Relaxed structures: Sn3Ge7Si6

One point defect at a time was put into Sn3Ge7Si6: Sn vacancy (site 2 of 3); Sn vacancy (site 3 of 3). The perfect cell has 32 atoms. Its lattice was held, and the atoms relaxed.

Sn3Ge7Si6 (Cm), relaxed in r2SCAN:
{"group": "Cm", "cell": {"a": 26.722, "b": 4.065, "c": 7.049, "beta": 95.06}, "sites": [["Ge", "2a", 0.029, 0, 0.3425], ["Ge", "2a", 0.1208, 0, 0.373], ["Ge", "2a", 0.2518, 0, 0.7681], ["Ge", "2a", 0.2862, 0, 0.1004], ["Ge", "2a", 0.4062, 0.5, 0.9703], ["Ge", "2a", 0.4987, 0, 0.5014], ["Ge", "2a", 0.4988, 0.5, 0.9973], ["Si", "2a", 0.0269, 0.5, 0.8422], ["Si", "2a", 0.1149, 0.5, 0.872], ["Si", "2a", 0.2541, 0.5, 0.2356], ["Si", "2a", 0.3777, 0, 0.1302], ["Si", "2a", 0.3818, 0.5, 0.6228], ["Si", "2a", 0.4079, 0, 0.4677], ["Sn", "2a", 0.1531, 0, 0.7261], ["Sn", "2a", 0.1565, 0.5, 0.2094], ["Sn", "2a", 0.2849, 0.5, 0.5911]]}

Sn3Ge7Si6 (Cm), relaxed in PBEsol:
{"group": "Cm", "cell": {"a": 26.656, "b": 4.059, "c": 7.04, "beta": 95.06}, "sites": [["Ge", "2a", 0.0288, 0, 0.3423], ["Ge", "2a", 0.1208, 0, 0.3731], ["Ge", "2a", 0.252, 0, 0.7689], ["Ge", "2a", 0.2866, 0, 0.1014], ["Ge", "2a", 0.406, 0.5, 0.9703], ["Ge", "2a", 0.4986, 0, 0.5014], ["Ge", "2a", 0.4988, 0.5, 0.9972], ["Si", "2a", 0.0264, 0.5, 0.842], ["Si", "2a", 0.1145, 0.5, 0.8716], ["Si", "2a", 0.2542, 0.5, 0.2353], ["Si", "2a", 0.378, 0, 0.1308], ["Si", "2a", 0.382, 0.5, 0.6225], ["Si", "2a", 0.4078, 0, 0.4676], ["Sn", "2a", 0.1533, 0, 0.7266], ["Sn", "2a", 0.1567, 0.5, 0.2085], ["Sn", "2a", 0.2849, 0.5, 0.5906]]}

A neutral Sn vacancy (site 2 of 3) in Sn3Ge7Si6 (Cm), 32-atom cell, relaxed in r2SCAN:
31
Lattice="0 8.1296 0 0.6215 4.0648 -7.0219 -13.3611 -2.0324 0.0002" pbc="T T T"
Ge -12.664 2.115 -7.017
Ge -10.242 6.141 -6.869
Ge -10.178 10.219 -6.833
Si -2.596 6.141 -6.107
Si -2.608 10.418 -6.074
Si -0.229 6.162 -5.943
Si -0.238 10.273 -5.943
Ge -6.241 8.247 -5.344
Sn -4.081 4.243 -5.126
Sn -3.601 8.276 -5.138
Si -9.663 6.074 -4.455
Si -9.65 2.051 -4.387
Sn -6.991 5.891 -4.315
Ge -7.239 2.007 -4.073
Ge -12.949 4.117 -3.571
Ge -12.947 8.172 -3.587
Si -10.521 8.13 -3.372
Si -10.523 4.088 -3.34
Ge -2.964 4.164 -2.756
Ge -2.943 8.199 -2.646
Ge -0.518 4.116 -2.472
Ge -0.497 8.187 -2.436
Si -6.585 2.152 -1.751
Si -6.577 6.154 -1.729
Sn -3.978 2.143 -1.517
Sn -3.986 6.156 -1.466
Si -9.973 0.052 -0.997
Si -9.978 4.117 -0.959
Ge -7.544 0.098 -0.91
Ge -7.553 4.163 -0.71
Ge -0.007 4.145 -0.017

A neutral Sn vacancy (site 2 of 3) in Sn3Ge7Si6 (Cm), 32-atom cell, relaxed in PBEsol:
31
Lattice="0 8.1181 0 0.6203 4.0591 -7.0131 -13.328 -2.0295 0.0007" pbc="T T T"
Ge -12.618 2.109 -7.009
Ge -10.199 6.142 -6.835
Ge -10.134 10.212 -6.785
Si -2.595 6.101 -6.123
Si -2.578 10.354 -6.089
Si -0.229 6.146 -5.94
Si -0.208 10.245 -5.936
Sn -4.213 4.182 -5.317
Ge -6.348 8.229 -5.221
Sn -3.682 8.229 -5.166
Si -9.576 2.095 -4.354
Si -9.655 6.095 -4.411
Sn -7.009 5.692 -4.299
Ge -7.137 2.326 -4.169
Ge -12.915 4.119 -3.568
Ge -12.851 8.175 -3.576
Si -10.493 4.1 -3.31
Si -10.407 8.158 -3.312
Ge -2.976 4.131 -2.928
Ge -2.929 8.191 -2.67
Ge -0.533 4.108 -2.494
Ge -0.483 8.191 -2.438
Si -6.634 2.132 -1.772
Si -6.6 6.129 -1.711
Sn -4.024 2.169 -1.549
Sn -3.992 6.099 -1.513
Si -9.887 0.056 -0.915
Si -9.936 4.123 -0.934
Ge -7.423 0.078 -0.701
Ge -7.505 4.13 -0.641
Ge -0.008 4.128 -0.03

A neutral Sn vacancy (site 3 of 3) in Sn3Ge7Si6 (Cm), 32-atom cell, relaxed in r2SCAN:
31
Lattice="0 8.1296 0 0.6215 4.0648 -7.0219 -13.3611 -2.0324 0.0002" pbc="T T T"
Ge -10.261 6.157 -6.904
Ge -10.199 10.22 -6.856
Si -2.539 6.157 -6.219
Si -2.504 10.304 -6.169
Si -0.183 6.196 -6.03
Si -0.161 10.217 -5.991
Ge -6.239 8.191 -5.406
Ge -6.087 4.124 -5.315
Sn -3.613 8.236 -5.166
Sn -3.423 4.182 -4.751
Si -9.767 2.108 -4.404
Si -9.838 6.166 -4.442
Sn -7.241 6.145 -4.172
Sn -7.175 2.099 -4.121
Ge -13.012 0.129 -3.588
Ge 0.303 6.165 -3.614
Si -10.621 4.13 -3.342
Si -10.576 8.211 -3.317
Ge -0.821 4.16 -2.594
Ge -2.979 8.291 -2.647
Ge -0.519 8.238 -2.479
Si -6.576 6.132 -1.68
Si -6.484 2.039 -1.627
Sn -3.937 6.062 -1.611
Ge -4.056 1.958 -1.402
Si -9.968 4.115 -0.979
Si -9.945 0.059 -0.944
Ge -7.476 0.032 -0.652
Ge -7.513 4.088 -0.736
Ge -0.019 4.146 -0.168
Ge -13.296 -1.962 -0.047

A neutral Sn vacancy (site 3 of 3) in Sn3Ge7Si6 (Cm), 32-atom cell, relaxed in PBEsol:
31
Lattice="0 8.1181 0 0.6203 4.0591 -7.0131 -13.328 -2.0295 0.0007" pbc="T T T"
Ge -10.241 6.145 -6.906
Ge -10.173 10.208 -6.849
Si -2.546 6.136 -6.21
Si -2.511 10.305 -6.175
Si -0.193 6.188 -6.021
Si -0.168 10.203 -5.985
Ge -6.209 8.18 -5.403
Ge -6.042 4.117 -5.304
Sn -3.579 8.226 -5.138
Sn -3.382 4.177 -4.674
Si -9.747 2.105 -4.4
Si -9.833 6.156 -4.442
Sn -7.232 6.135 -4.161
Sn -7.159 2.099 -4.101
Ge -12.995 0.131 -3.58
Ge 0.287 6.158 -3.61
Si -10.602 4.121 -3.335
Si -10.551 8.201 -3.309
Ge -0.866 4.158 -2.603
Ge -3.007 8.263 -2.601
Ge -0.54 8.226 -2.476
Sn -3.887 5.931 -1.653
Si -6.535 6.114 -1.681
Si -6.449 2.05 -1.619
Ge -4.008 2.075 -1.445
Si -9.95 4.112 -0.981
Si -9.903 0.057 -0.946
Ge -7.428 0.032 -0.652
Ge -7.502 4.085 -0.74
Ge -0.039 4.139 -0.179
Ge -13.269 -1.957 -0.048
